Relaxed structures: WMoS3Te

Biaxial strain was applied to WMoS3Te in the (0001) plane. Positive strain is tensile. Indices refer to the conventional cell of the ordered crystal (P3m1). The atoms and the rest of the lattice relaxed, so that the only stress is the imposed one.

WMoS3Te (P3m1), -3% biaxial strain in the (0001) plane, relaxed in PBE+D3(BJ) (VASP):
{"group": "P3m1", "cell": {"a": 3.137, "c": 12.6}, "sites": [["Mo", "1a", 0, 0, 0.7443], ["S", "1a", 0, 0, 0.3913], ["S", "1c", "2/3", "1/3", 0.6195], ["S", "1c", "2/3", "1/3", 0.8687], ["Te", "1a", 0, 0, 0.1084], ["W", "1c", "2/3", "1/3", 0.2678]]}

WMoS3Te (P3m1), -1.5% biaxial strain in the (0001) plane, relaxed in PBE+D3(BJ) (VASP):
{"group": "P3m1", "cell": {"a": 3.186, "c": 12.529}, "sites": [["Mo", "1a", 0, 0, 0.7442], ["S", "1a", 0, 0, 0.3905], ["S", "1c", "2/3", "1/3", 0.62], ["S", "1c", "2/3", "1/3", 0.868], ["Te", "1a", 0, 0, 0.1094], ["W", "1c", "2/3", "1/3", 0.2679]]}

WMoS3Te (P3m1), +1.5% biaxial strain in the (0001) plane, relaxed in PBE+D3(BJ) (VASP):
{"group": "P3m1", "cell": {"a": 3.283, "c": 12.385}, "sites": [["Mo", "1a", 0, 0, 0.7439], ["S", "1a", 0, 0, 0.3891], ["S", "1c", "2/3", "1/3", 0.6209], ["S", "1c", "2/3", "1/3", 0.8667], ["Te", "1a", 0, 0, 0.1113], ["W", "1c", "2/3", "1/3", 0.2681]]}

WMoS3Te (P3m1), +3% biaxial strain in the (0001) plane, relaxed in PBE+D3(BJ) (VASP):
{"group": "P3m1", "cell": {"a": 3.331, "c": 12.311}, "sites": [["Mo", "1a", 0, 0, 0.7439], ["S", "1a", 0, 0, 0.3882], ["S", "1c", "2/3", "1/3", 0.6214], ["S", "1c", "2/3", "1/3", 0.8661], ["Te", "1a", 0, 0, 0.1121], ["W", "1c", "2/3", "1/3", 0.2683]]}

WMoS3Te (P3m1), +3% biaxial strain in the (0001) plane, other dimensions held, relaxed in PBE+D3(BJ) (VASP):
{"group": "P3m1", "cell": {"a": 3.331, "c": 12.472}, "sites": [["Mo", "1a", 0, 0, 0.744], ["S", "1a", 0, 0, 0.3866], ["S", "1c", "2/3", "1/3", 0.623], ["S", "1c", "2/3", "1/3", 0.8648], ["Te", "1a", 0, 0, 0.1136], ["W", "1c", "2/3", "1/3", 0.268]]}
